Zr3HfTi2Ge2Si (Amm2)

This crystal was derived from Zr3Ti3Ge2Si (P-62m) by replacing 33.3% of the Ti by Hf in an ordered pattern.

The geometry is from r2SCAN (our DFT code, 500 eV cutoff) under symmetry constraints. Values from the hybrid HSE06 (our DFT code), PBEsol (our DFT code) and the machine-learned potential PET-OMat-S follow a separate relaxation.

Computing times, on virtual CPUs of a shared Intel Xeon server
Method | k-points | One run
r2SCAN (our DFT code) | 5×5×8 | 3.1 min on 2 CPUs
PBEsol (our DFT code) | 5×5×8 | 3.3 min on 1 CPU
r2SCAN+SOC (our DFT code) | 5×5×8 | 3.1 min on 4 CPUs
rMS-RPBEl (VASP) | 5×5×8 | not given
HSE06 (our DFT code) | 5×5×8 | 2.9 min on 8 CPUs
PET-OMat-S | n/a | under 1 s on 1 CPU
One run is the wall time to compute the 9-atom cell from scratch, at fixed geometry with those k-points, plus any analysis of its bands, orbitals and charges, which differs between methods.

HSE06 tends to make a metal's bands too wide and its moments too large, so a GGA is often nearer to measurement. The density of states is a broadened average over interpolated bands, and can be 20% or more from the value at the Fermi level itself.

Property | r2SCAN | HSE06 | PBEsol | PET-OMat-S
Formation energy (eV/atom) | −0.832 | −0.854 | −0.825 | −0.746
Volume per atom (Å³) | 18.53 | 18.40 | 18.06 | 18.64
Bulk modulus (GPa) | n/a | n/a | 140 | 124
Density of states within 0.4 eV of E_F (states/eV per atom) | 0.62 | 0.45 | 0.71 | n/a
Shear modulus (GPa) | n/a | n/a | 84 | 69
Debye temperature from elasticity (K) | n/a | n/a | 425 | 388

It has no band gap in r2SCAN, and the states at the Fermi level are mainly Zr d and Ti d. It has none in HSE06 either.

At 0 K, r2SCAN finds no imaginary vibration at the zone centre. Its r2SCAN energy of mixing from Zr3Ti3Ge2Si and Zr3Hf3Ge2Si in the P-62m structure is +8 meV/atom.

{"space_group": "Amm2 (No. 38)", "abc_angstrom": [3.772, 12.325, 7.173], "angles": [90, 90, 90], "sites": [["Si", "2a", 0, 0, 0.0105], ["Hf", "2b", 0.5, 0, 0.7542], ["Ti", "4e", 0.5, 0.122, 0.1232], ["Ge", "4e", 0.5, 0.169, 0.4962], ["Zr", "2a", 0, 0, 0.4001], ["Zr", "4d", 0, 0.2968, 0.2982]]}